Relaxed structures: W4Se7Te

One point defect at a time was put into W4Se7Te: Se vacancy (site 6 of 7); W vacancy (site 1 of 4); W vacancy (site 3 of 4). The perfect cell has 36 atoms. Its lattice was held, and the atoms relaxed.

W4Se7Te (P3m1), relaxed in r2SCAN+rVV10 (VASP):
{"group": "P3m1", "cell": {"a": 3.333, "c": 26.615}, "sites": [["Se", "1b", "1/3", "2/3", 0.3103], ["Se", "1b", "1/3", "2/3", 0.4349], ["Se", "1b", "1/3", "2/3", 0.8175], ["Se", "1b", "1/3", "2/3", 0.9421], ["Se", "1c", "2/3", "1/3", 0.0639], ["Se", "1c", "2/3", "1/3", 0.1885], ["Se", "1c", "2/3", "1/3", 0.5564], ["Te", "1c", "2/3", "1/3", 0.6896], ["W", "1b", "1/3", "2/3", 0.1262], ["W", "1b", "1/3", "2/3", 0.6183], ["W", "1c", "2/3", "1/3", 0.3726], ["W", "1c", "2/3", "1/3", 0.8798]]}

W4Se7Te (P3m1), relaxed in rev-vdW-DF2 (VASP):
{"group": "P3m1", "cell": {"a": 3.33, "c": 26.449}, "sites": [["Se", "1b", "1/3", "2/3", 0.3093], ["Se", "1b", "1/3", "2/3", 0.4361], ["Se", "1b", "1/3", "2/3", 0.8161], ["Se", "1b", "1/3", "2/3", 0.9429], ["Se", "1c", "2/3", "1/3", 0.0627], ["Se", "1c", "2/3", "1/3", 0.1895], ["Se", "1c", "2/3", "1/3", 0.5555], ["Te", "1c", "2/3", "1/3", 0.691], ["W", "1b", "1/3", "2/3", 0.1261], ["W", "1b", "1/3", "2/3", 0.6185], ["W", "1c", "2/3", "1/3", 0.3726], ["W", "1c", "2/3", "1/3", 0.8795]]}

A neutral Se vacancy (site 6 of 7) in W4Se7Te (P3m1), 36-atom cell, relaxed in r2SCAN+rVV10 (VASP):
{"group": "P31m", "cell": {"a": 5.773, "c": 26.615}, "sites": [["Se", "1a", 0, 0, 0.4439], ["Se", "1a", 0, 0, 0.9364], ["Se", "2b", "1/3", "2/3", 0.4439], ["Se", "2b", "1/3", "2/3", 0.8111], ["Se", "2b", "1/3", "2/3", 0.934], ["Se", "3c", 0, 0.3328, 0.6904], ["Se", "3c", 0, 0.3333, 0.1825], ["Se", "3c", 0, 0.3334, 0.0579], ["Se", "3c", 0, 0.3335, 0.5658], ["Te", "1a", 0, 0, 0.3107], ["Te", "2b", "1/3", "2/3", 0.3107], ["W", "1a", 0, 0, 0.1202], ["W", "1a", 0, 0, 0.628], ["W", "2b", "1/3", "2/3", 0.1202], ["W", "2b", "1/3", "2/3", 0.6282], ["W", "3c", 0, 0.3196, 0.8728], ["W", "3c", 0, 0.3333, 0.382]]}

A neutral Se vacancy (site 6 of 7) in W4Se7Te (P3m1), 36-atom cell, relaxed in rev-vdW-DF2 (VASP):
{"group": "P31m", "cell": {"a": 5.768, "c": 26.449}, "sites": [["Se", "1a", 0, 0, 0.4448], ["Se", "1a", 0, 0, 0.9379], ["Se", "2b", "1/3", "2/3", 0.4448], ["Se", "2b", "1/3", "2/3", 0.8101], ["Se", "2b", "1/3", "2/3", 0.935], ["Se", "3c", 0, 0.3328, 0.6912], ["Se", "3c", 0, 0.3333, 0.1839], ["Se", "3c", 0, 0.3334, 0.0571], ["Se", "3c", 0, 0.3335, 0.5644], ["Te", "1a", 0, 0, 0.3093], ["Te", "2b", "1/3", "2/3", 0.3093], ["W", "1a", 0, 0, 0.1205], ["W", "1a", 0, 0, 0.6278], ["W", "2b", "1/3", "2/3", 0.1205], ["W", "2b", "1/3", "2/3", 0.6279], ["W", "3c", 0, 0.3191, 0.8729], ["W", "3c", 0, 0.3333, 0.3818]]}

A neutral W vacancy (site 1 of 4) in W4Se7Te (P3m1), 36-atom cell, spin-polarized, relaxed in r2SCAN+rVV10 (VASP):
{"group": "P31m", "cell": {"a": 5.773, "c": 26.615}, "sites": [["Se", "1a", 0, 0, 0.0571], ["Se", "1a", 0, 0, 0.1817], ["Se", "1a", 0, 0, 0.564], ["Se", "1a", 0, 0, 0.6882], ["Se", "2b", "1/3", "2/3", 0.0571], ["Se", "2b", "1/3", "2/3", 0.1817], ["Se", "2b", "1/3", "2/3", 0.5636], ["Se", "2b", "1/3", "2/3", 0.6884], ["Se", "3c", 0, 0.6667, 0.8104], ["Se", "3c", 0, 0.6667, 0.935], ["Se", "3c", 0, 0.6736, 0.4454], ["Te", "3c", 0, 0.6732, 0.3137], ["W", "1a", 0, 0, 0.8727], ["W", "2b", "1/3", "2/3", 0.3892], ["W", "2b", "1/3", "2/3", 0.8727], ["W", "3c", 0, 0.666, 0.626], ["W", "3c", 0, 0.6665, 0.1194]]}

A neutral W vacancy (site 1 of 4) in W4Se7Te (P3m1), 36-atom cell, spin-polarized, relaxed in rev-vdW-DF2 (VASP):
{"group": "P31m", "cell": {"a": 5.768, "c": 26.449}, "sites": [["Se", "1a", 0, 0, 0.0563], ["Se", "1a", 0, 0, 0.1832], ["Se", "1a", 0, 0, 0.5629], ["Se", "1a", 0, 0, 0.6892], ["Se", "2b", "1/3", "2/3", 0.0563], ["Se", "2b", "1/3", "2/3", 0.1832], ["Se", "2b", "1/3", "2/3", 0.5623], ["Se", "2b", "1/3", "2/3", 0.6894], ["Se", "3c", 0, 0.6667, 0.8094], ["Se", "3c", 0, 0.6667, 0.9362], ["Se", "3c", 0, 0.6796, 0.4459], ["Te", "3c", 0, 0.6751, 0.3124], ["W", "1a", 0, 0, 0.8728], ["W", "2b", "1/3", "2/3", 0.389], ["W", "2b", "1/3", "2/3", 0.8728], ["W", "3c", 0, 0.6658, 0.6258], ["W", "3c", 0, 0.6664, 0.1197]]}

A neutral W vacancy (site 3 of 4) in W4Se7Te (P3m1), 36-atom cell, spin-polarized, relaxed in r2SCAN+rVV10 (VASP):
{"group": "P31m", "cell": {"a": 5.773, "c": 26.615}, "sites": [["Se", "1a", 0, 0, 0.0568], ["Se", "1a", 0, 0, 0.1813], ["Se", "1a", 0, 0, 0.5661], ["Se", "1a", 0, 0, 0.6906], ["Se", "2b", "1/3", "2/3", 0.0567], ["Se", "2b", "1/3", "2/3", 0.1814], ["Se", "2b", "1/3", "2/3", 0.566], ["Se", "2b", "1/3", "2/3", 0.6907], ["Se", "3c", 0, 0.6576, 0.9352], ["Se", "3c", 0, 0.6578, 0.812], ["Se", "3c", 0, "2/3", 0.4439], ["Te", "3c", 0, 0.6667, 0.3107], ["W", "1a", 0, 0, 0.3821], ["W", "2b", "1/3", "2/3", 0.3821], ["W", "2b", "1/3", "2/3", 0.8735], ["W", "3c", 0, 0.6663, 0.1191], ["W", "3c", 0, 0.6663, 0.6283]]}

A neutral W vacancy (site 3 of 4) in W4Se7Te (P3m1), 36-atom cell, spin-polarized, relaxed in rev-vdW-DF2 (VASP):
{"group": "P31m", "cell": {"a": 5.768, "c": 26.449}, "sites": [["Se", "1a", 0, 0, 0.0561], ["Se", "1a", 0, 0, 0.1829], ["Se", "1a", 0, 0, 0.5648], ["Se", "1a", 0, 0, 0.6914], ["Se", "2b", "1/3", "2/3", 0.056], ["Se", "2b", "1/3", "2/3", 0.183], ["Se", "2b", "1/3", "2/3", 0.5646], ["Se", "2b", "1/3", "2/3", 0.6916], ["Se", "3c", 0, 0.6627, 0.9361], ["Se", "3c", 0, 0.6634, 0.8112], ["Se", "3c", 0, 0.6667, 0.4449], ["Te", "3c", 0, 0.6667, 0.3094], ["W", "1a", 0, 0, 0.382], ["W", "2b", "1/3", "2/3", 0.382], ["W", "2b", "1/3", "2/3", 0.8734], ["W", "3c", 0, 0.6661, 0.1195], ["W", "3c", 0, 0.6661, 0.6281]]}
